Relaxed structures: NaTl

The outermost plane of Na on both faces of a (001) film of NaTl was replaced by Mg, Rb or Ag. The film has 8 atoms in its cell. They relaxed, at the in-plane lattice that an earlier step gave it.

A (001) film of NaTl, about 8 Å thick, relaxed in PBEsol (VASP):
8
Lattice="5.2888 0 0 0 5.2888 0 0 0 18.6097" pbc="T T F"
Na 2.644 2.644 6.104
Tl 0 0 6.524
Tl 2.644 0 8.253
Na 0 2.644 8.382
Na 0 0 10.227
Tl 2.644 2.644 10.357
Tl 0 2.644 12.086
Na 2.644 0 12.506

A (001) film of NaTl, about 8 Å thick, with Mg for the outermost Na, relaxed in PBEsol (VASP):
8
Lattice="5.2888 0 0 0 5.2888 0 0 0 19.369" pbc="T T F"
Tl 0 0 6.693
Mg 2.644 2.644 6.928
Tl 2.644 0 8.55
Na 0 2.644 8.787
Na 0 0 10.582
Tl 2.644 2.644 10.819
Mg 2.644 0 12.441
Tl 0 2.644 12.676

A (001) film of NaTl, about 8 Å thick, with Rb for the outermost Na, relaxed in PBEsol (VASP):
8
Lattice="5.2888 0 0 0 5.2888 0 0 0 19.369" pbc="T T F"
Rb 2.644 2.644 5.76
Tl 0 0 6.956
Tl 2.644 0 8.648
Na 0 2.644 8.77
Na 0 0 10.599
Tl 2.644 2.644 10.721
Tl 0 2.644 12.413
Rb 2.644 0 13.609

A (001) film of NaTl, about 8 Å thick, with Ag for the outermost Na, relaxed in PBEsol (VASP):
8
Lattice="5.2888 0 0 0 5.2888 0 0 0 19.369" pbc="T T F"
Tl 0 0 6.748
Ag 2.644 2.644 7.449
Tl 2.644 0 8.637
Na 0 2.644 8.714
Na 0 0 10.655
Tl 2.644 2.644 10.732
Ag 2.644 0 11.92
Tl 0 2.644 12.621
